Relaxed structures: GeSe2

Shear strain was applied to GeSe2 between [100] and [001]. The strain is the decrease of the right angle between them, in hundredths of a radian. Only the atoms relaxed in the strained cells.

GeSe2 (P41212), relaxed in r2SCAN (VASP):
{"group": "P4_12_12", "cell": {"a": 6.226, "c": 8.634}, "sites": [["Ge", "4a", 0.1657, 0.1657, 0], ["Se", "8b", 0.2115, 0.7827, 0.0063]]}

GeSe2 (P41212), relaxed in PBEsol (GPAW):
{"group": "P4_12_12", "cell": {"a": 6.114, "c": 8.37}, "sites": [["Ge", "4a", 0.1546, 0.1546, 0], ["Se", "8b", 0.2054, 0.7639, 0.9986]]}

GeSe2 (P41212), relaxed in LDA (VASP):
{"group": "P4_12_12", "cell": {"a": 6.071, "c": 8.142}, "sites": [["Ge", "4a", 0.1496, 0.1496, 0], ["Se", "8b", 0.2024, 0.7573, 0.9937]]}

GeSe2 (P41212), +1.5% shear strain between [100] and [001], relaxed in r2SCAN (VASP):
{"group": "P2_1", "cell": {"a": 6.226, "b": 6.226, "c": 8.629, "beta": 90.86}, "sites": [["Ge", "2a", 0.0862, 0.3337, 0.3754], ["Ge", "2a", 0.4165, 0.6655, 0.8747], ["Se", "2a", 0.0337, 0.7122, 0.8688], ["Se", "2a", 0.037, 0.7166, 0.3822], ["Se", "2a", 0.4604, 0.2823, 0.8802], ["Se", "2a", 0.4697, 0.2897, 0.3689]]}

GeSe2 (P41212), +1.5% shear strain between [100] and [001], relaxed in PBEsol (GPAW):
{"group": "P2_1", "cell": {"a": 6.114, "b": 6.114, "c": 8.369, "beta": 90.86}, "sites": [["Ge", "2a", 0.0966, 0.3453, 0.3755], ["Ge", "2a", 0.4059, 0.6545, 0.8744], ["Se", "2a", 0.0156, 0.706, 0.876], ["Se", "2a", 0.0428, 0.7357, 0.3743], ["Se", "2a", 0.4533, 0.2634, 0.873], ["Se", "2a", 0.4878, 0.295, 0.377]]}

GeSe2 (P41212), +3% shear strain between [100] and [001], relaxed in r2SCAN (VASP):
{"group": "P2_1", "cell": {"a": 6.226, "b": 6.226, "c": 8.629, "beta": 91.72}, "sites": [["Ge", "2a", 0.088, 0.3334, 0.3757], ["Ge", "2a", 0.4174, 0.6652, 0.8744], ["Se", "2a", 0.0349, 0.713, 0.8689], ["Se", "2a", 0.0356, 0.716, 0.3832], ["Se", "2a", 0.4591, 0.2819, 0.8793], ["Se", "2a", 0.4717, 0.2906, 0.369]]}

GeSe2 (P41212), +3% shear strain between [100] and [001], relaxed in PBEsol (GPAW):
{"group": "P2_1", "cell": {"a": 6.115, "b": 6.114, "c": 8.37, "beta": 91.72}, "sites": [["Ge", "2a", 0.0978, 0.3452, 0.376], ["Ge", "2a", 0.4071, 0.6544, 0.8737], ["Se", "2a", 0.0174, 0.7069, 0.8757], ["Se", "2a", 0.0412, 0.7354, 0.3752], ["Se", "2a", 0.4509, 0.2629, 0.8725], ["Se", "2a", 0.4893, 0.2952, 0.3776]]}

GeSe2 (P41212), +4.5% shear strain between [100] and [001], relaxed in r2SCAN (VASP):
{"group": "P2_1", "cell": {"a": 6.227, "b": 6.226, "c": 8.63, "beta": 92.58}, "sites": [["Ge", "2a", 0.0892, 0.3331, 0.3762], ["Ge", "2a", 0.4185, 0.6647, 0.8738], ["Se", "2a", 0.0346, 0.7154, 0.3842], ["Se", "2a", 0.0368, 0.7145, 0.869], ["Se", "2a", 0.4571, 0.2811, 0.8787], ["Se", "2a", 0.4732, 0.2912, 0.3693]]}

GeSe2 (P41212), +4.5% shear strain between [100] and [001], relaxed in PBEsol (GPAW):
{"group": "P2_1", "cell": {"a": 6.116, "b": 6.114, "c": 8.371, "beta": 92.58}, "sites": [["Ge", "2a", 0.0993, 0.345, 0.3766], ["Ge", "2a", 0.408, 0.6545, 0.8731], ["Se", "2a", 0.0188, 0.7072, 0.8754], ["Se", "2a", 0.0395, 0.7349, 0.3761], ["Se", "2a", 0.4492, 0.2628, 0.8719], ["Se", "2a", 0.4912, 0.2957, 0.3783]]}

GeSe2 (P41212), +4.5% shear strain between [100] and [001], relaxed in LDA (VASP):
{"group": "P2_1", "cell": {"a": 6.071, "b": 6.07, "c": 8.146, "beta": 92.58}, "sites": [["Ge", "2a", 0.1041, 0.3504, 0.3764], ["Ge", "2a", 0.4028, 0.6493, 0.8731], ["Se", "2a", 0.0123, 0.7041, 0.8803], ["Se", "2a", 0.0425, 0.742, 0.3715], ["Se", "2a", 0.4459, 0.2559, 0.867], ["Se", "2a", 0.4976, 0.2983, 0.3833]]}
